Relaxed structures: LuF3

In strained LuF3, one Lu atom in 9 was replaced by Ca, Zr or Cd. All runs used one cell of 36 atoms, in which the atoms and the lattice normal to the strained plane relaxed.

LuF3 (P-3m1), under +1.2% of biaxial strain in the (0001) plane, relaxed in PBE (VASP):
{"group": "P-3m1", "cell": {"a": 3.919, "c": 4.245}, "sites": [["F", "1a", 0, 0, 0], ["F", "2d", "1/3", "2/3", 0.599], ["Lu", "1b", 0, 0, 0.5]]}

Ca substituting for Lu in LuF3 (P-3m1), under +1.2% of biaxial strain in the (0001) plane, 1 in 9, relaxed in PBE (VASP):
{"group": "R-3m", "cell": {"a": 11.757, "c": 12.828}, "sites": [["Ca", "3b", 0, 0, 0.5], ["F", "3a", 0, 0, 0], ["F", "6c", 0, 0, 0.3271], ["F", "18f", 0, 0.3314, 0], ["F", "18h", 0.0993, 0.5497, 0.1331], ["F", "18h", 0.1085, 0.217, 0.1281], ["F", "18h", 0.1099, 0.555, 0.4646], ["Lu", "6c", 0, 0, 0.1658], ["Lu", "18g", 0, 0.3332, 0.5]]}

Zr substituting for Lu in LuF3 (P-3m1), under +1.2% of biaxial strain in the (0001) plane, 1 in 9, spin-polarized, relaxed in PBE (VASP):
{"group": "R-3m", "cell": {"a": 11.757, "c": 12.743}, "sites": [["F", "3a", 0, 0, 0], ["F", "6c", 0, 0, 0.3319], ["F", "18f", 0, 0.332, 0], ["F", "18h", 0.1094, 0.5547, 0.801], ["F", "18h", 0.1105, 0.221, 0.4639], ["F", "18h", 0.111, 0.2219, 0.8015], ["Lu", "6c", 0, 0, 0.1665], ["Lu", "18g", 0, 0.3332, 0.5], ["Zr", "3b", 0, 0, 0.5]]}

Cd substituting for Lu in LuF3 (P-3m1), under +1.2% of biaxial strain in the (0001) plane, 1 in 9, spin-polarized, relaxed in PBE (VASP):
{"group": "R-3m", "cell": {"a": 11.757, "c": 12.775}, "sites": [["Cd", "3b", 0, 0, 0.5], ["F", "3a", 0, 0, 0], ["F", "6c", 0, 0, 0.3304], ["F", "18f", 0, 0.3316, 0], ["F", "18h", 0.0995, 0.5498, 0.1344], ["F", "18h", 0.1088, 0.2177, 0.1291], ["F", "18h", 0.1106, 0.5553, 0.4653], ["Lu", "6c", 0, 0, 0.1679], ["Lu", "18g", 0, 0.3346, 0.5]]}
